Relaxed structures: HfO2

In HfO2, one Hf atom in 8 was replaced by Sc, Y or Zr. All runs used one cell of 24 atoms, in which the atoms and the lattice relaxed.

Sc substituting for Hf in HfO2 (P21/c), 1 in 8, spin-polarized, relaxed in r2SCAN (VASP):
24
Lattice="4.243 0.0041 5.1746 -5.135 5.1403 0.0128 -5.1419 -5.147 0.0101" pbc="T T T"
O -7.467 1.325 0.112
O -2.309 1.293 0.136
O -5.593 -0.904 0.823
O -0.479 -0.889 0.801
Hf -9.027 0.193 1.101
Hf -3.884 0.221 1.078
Hf -1.71 -2.368 1.529
Hf -1.691 2.773 1.52
O -5.121 -3.473 1.773
O -5.106 1.69 1.799
O -3.226 -1.221 2.482
O -3.291 3.884 2.508
O -2.742 -3.912 2.669
O -2.78 1.265 2.713
O -0.93 -1.7 3.408
O -0.955 3.473 3.385
Sc -4.349 -2.76 3.664
Hf -4.339 2.365 3.68
Hf -2.152 -0.219 4.117
Hf 2.98 -0.181 4.1
O -5.547 0.866 4.387
O -0.435 0.871 4.386
O -3.678 -1.3 5.123
O 1.425 -1.321 5.076

Sc substituting for Hf in HfO2 (P21/c), 1 in 8, spin-polarized, relaxed in PBEsol (VASP) (doubtful):
24
Lattice="4.2204 0.0025 5.144 -5.122 5.1307 0.0228 -5.1281 -5.1368 0.0228" pbc="T T T"
O -7.445 1.321 0.122
O -2.298 1.293 0.133
O -5.575 -0.9 0.829
O -0.477 -0.891 0.805
Hf -9.002 0.2 1.117
Hf -3.871 0.227 1.075
Hf -1.718 -2.358 1.529
Hf -1.69 2.775 1.519
O -5.112 -3.463 1.775
O -5.106 1.683 1.805
O -3.227 -1.219 2.486
O -3.291 3.876 2.51
O -2.742 -3.905 2.662
O -2.775 1.264 2.7
O -0.929 -1.698 3.397
O -0.953 3.467 3.375
Sc -4.35 -2.765 3.662
Hf -4.33 2.352 3.673
Hf -2.155 -0.221 4.106
Hf 2.958 -0.194 4.075
O -5.55 0.868 4.38
O -0.441 0.867 4.366
O -3.685 -1.3 5.112
O 1.408 -1.322 5.058

Y substituting for Hf in HfO2 (P21/c), 1 in 8, spin-polarized, relaxed in r2SCAN (VASP):
24
Lattice="4.2918 0.0158 5.2235 -5.1698 5.162 0.0048 -5.2049 -5.1963 0.0017" pbc="T T T"
O -7.545 1.333 0.1
O -2.336 1.284 0.172
O -5.611 -0.967 0.828
O -0.457 -0.931 0.776
Hf -9.117 0.18 1.089
Hf -3.913 0.198 1.088
Hf -1.698 -2.391 1.522
Hf -1.729 2.801 1.54
O -5.226 -3.53 1.721
O -5.138 1.67 1.818
O -3.184 -1.203 2.473
O -3.382 3.902 2.518
O -2.748 -3.979 2.649
O -2.8 1.284 2.754
O -0.95 -1.744 3.439
O -1.044 3.542 3.356
Y -4.397 -2.755 3.706
Hf -4.364 2.377 3.711
Hf 2.998 -0.17 4.139
Hf -2.131 -0.206 4.158
O -5.593 0.852 4.411
O -0.443 0.806 4.465
O 1.464 -1.324 5.115
O -3.653 -1.253 5.211

Y substituting for Hf in HfO2 (P21/c), 1 in 8, spin-polarized, relaxed in PBEsol (VASP) (doubtful):
24
Lattice="4.2686 0.0129 5.1907 -5.1578 5.1542 0.0151 -5.1877 -5.1833 0.0134" pbc="T T T"
O -7.521 1.331 0.109
O -2.324 1.28 0.17
O -5.601 -0.955 0.84
O -0.455 -0.926 0.775
Hf -9.09 0.194 1.101
Hf -3.904 0.204 1.093
Hf -1.702 -2.377 1.519
Hf -1.727 2.8 1.536
O -5.213 -3.524 1.729
O -5.131 1.677 1.815
O -3.186 -1.202 2.479
O -3.372 3.903 2.522
O -2.739 -3.965 2.64
O -2.8 1.279 2.739
O -0.948 -1.732 3.421
O -1.041 3.523 3.357
Y -4.383 -2.76 3.696
Hf -4.359 2.367 3.701
Hf -2.143 -0.212 4.149
Hf 2.976 -0.178 4.111
O -0.451 0.806 4.442
O -5.591 0.852 4.394
O 1.444 -1.324 5.097
O -3.662 -1.256 5.196

Zr substituting for Hf in HfO2 (P21/c), 1 in 8, relaxed in r2SCAN (VASP):
24
Lattice="4.228 0.0009 5.2093 -5.0983 5.165 -0.0057 -5.1031 -5.1697 -0.0035" pbc="T T T"
O -7.404 1.332 0.102
O -2.299 1.323 0.119
O -5.591 -0.866 0.811
O -0.487 -0.866 0.805
Hf -8.974 0.214 1.071
Hf -3.874 0.21 1.084
Hf -1.66 -2.367 1.517
Hf -1.667 2.802 1.521
O -5.054 -3.451 1.775
O -5.039 1.724 1.783
O -3.221 -1.242 2.484
O -3.242 3.915 2.49
O -2.731 -3.924 2.701
O -2.739 1.254 2.716
O -0.934 -1.729 3.415
O -0.944 3.446 3.406
Zr -4.314 -2.803 3.688
Hf -4.309 2.367 3.681
Hf -2.101 -0.217 4.123
Hf 2.996 -0.211 4.128
O -0.383 0.843 4.398
O -5.478 0.852 4.384
O -3.661 -1.321 5.103
O 1.431 -1.331 5.096

Zr substituting for Hf in HfO2 (P21/c), 1 in 8, relaxed in PBEsol (VASP):
24
Lattice="4.2075 0.0002 5.1756 -5.082 5.1628 0.0006 -5.0856 -5.1664 0.0031" pbc="T T T"
O -7.374 1.334 0.101
O -2.286 1.325 0.111
O -5.584 -0.844 0.831
O -0.497 -0.844 0.82
Hf -8.94 0.22 1.076
Hf -3.857 0.217 1.081
Hf -1.663 -2.361 1.512
Hf -1.669 2.805 1.515
O -5.028 -3.427 1.754
O -5.015 1.744 1.762
O -3.22 -1.24 2.485
O -3.239 3.916 2.49
O -2.721 -3.923 2.682
O -2.728 1.251 2.694
O -0.944 -1.748 3.416
O -0.953 3.422 3.409
Zr -4.3 -2.806 3.672
Hf -4.294 2.361 3.666
Hf -2.105 -0.223 4.104
Hf 2.976 -0.217 4.102
O -5.456 0.832 4.349
O -0.376 0.824 4.354
O -3.662 -1.326 5.088
O 1.414 -1.334 5.077
